Computed properties of Cr13Sn3 (Pm-3m)

Cr13Sn3 was built from Fe13Ge3 (Pm-3m) by replacing Ge by Sn, then replacing Fe by Cr.

Structure relaxed by PBEsol in the program VASP. Relaxed separately: the machine-learned potential PET-OMat-S.

Computing times, on virtual CPUs of a shared Intel Xeon server
Method | k-points | One run
PBEsol (VASP) | 5×5×5 | not given
OFR2 (VASP) | 5×5×5 | not given
PET-OMat-S | n/a | under 1 s on 1 CPU
PBEsol+DMFT (w2dynamics) | 6×6×6 | 16 min on 16 CPUs
One run is the wall time to compute the 16-atom cell from scratch, at fixed geometry with those k-points, plus any analysis of its bands, orbitals and charges, which differs between methods. DMFT's k-points and times are for primitive cells, which can have fewer atoms, and one run covers its bands and all the iterations of its loop.

The spins were started parallel, and another order may lie lower.

The crystal is cubic (Pm-3m). Its primitive cell in POSCAR format:
Cr13Sn3
1.0
5.9503 0 0
0 5.9503 0
0 0 5.9503
Cr Sn
13 3
Direct
0 0 0
0.5 0.5 0.5
0 0.5 0.5
0.5 0 0.5
0.5 0.5 0
0.266 0.266 0.266
0.734 0.734 0.734
0.734 0.266 0.266
0.266 0.734 0.734
0.734 0.734 0.266
0.266 0.266 0.734
0.266 0.734 0.266
0.734 0.266 0.734
0.5 0 0
0 0.5 0
0 0 0.5

Formation energy (eV/atom): PET-OMat-S gives 0.235
Volume per atom (Å³): PET-OMat-S gives 14.14
Bulk modulus (GPa): PET-OMat-S gives 110

Dynamical mean-field theory (PBEsol+DMFT in w2dynamics; U = 4.5 eV and J = 0.7 eV on Cr d) describes the paramagnet at 600 K. Such results depend on U and J. The paramagnet is a metal whose quasiparticles are damped, so its mass enhancement is rough. It has a mass enhancement of 1.8 and unscreened d moments of up to 1.6 μB.

At 0 K, PET-OMat-S finds no imaginary vibration at the zone centre. In PBEsol it is unstable against its elements.